Crystal record: Ru2Nb2C3 (C2/m)

Ru2Nb2C3 was built from Cr2Nb2C3 (C2/m) by replacing Cr by Ru.

Method
Structure relaxed by r2SCAN in the program VASP. Relaxed separately: PBEsol (VASP) and the machine-learned potential MACE-MPA-0.

Computing times, on virtual CPUs of a shared Intel Xeon server
Method | k-points | One run
r2SCAN (VASP) | 12×12×7 | 3.2 min on 6 CPUs
PBEsol (VASP) | 12×12×7 | 3.9 min on 2 CPUs
MACE-MPA-0 | n/a | under 1 s on 1 CPU
One run is the wall time to compute the 7-atom cell from scratch, at fixed geometry with those k-points, plus any analysis of its bands, orbitals and charges, which differs between methods.

The formation energy's elemental references include diamond-cubic C. The density of states is a broadened average over interpolated bands, and can be 20% or more from the value at the Fermi level itself.

Structure
The crystal is monoclinic, C2/m (No. 12), with a = 10.316 Å, b = 3.227 Å, c = 5.216 Å, β = 105.9°. Its sites are C 2a (0, 0, 0), 4i (0.2417, 0, 0.747); Ru 4i (0.1569, 0, 0.343); Nb 4i (0.3860, 0, 0.144).

Properties
Method | Formation energy (eV/atom) | Volume per atom (Å³) | Bulk modulus (GPa) | Density of states at E_F (states/eV per atom)
r2SCAN | −0.215 | 11.92 | n/a | 0.35
PBEsol | −0.177 | 11.67 | n/a | 0.37
MACE-MPA-0 | −0.144 | 11.81 | 214 | n/a

It has no band gap in r2SCAN, and the states at the Fermi level are mainly Ru d and Nb d.

Stability
At 0 K, MACE-MPA-0 finds no imaginary vibration in a supercell of 56 atoms.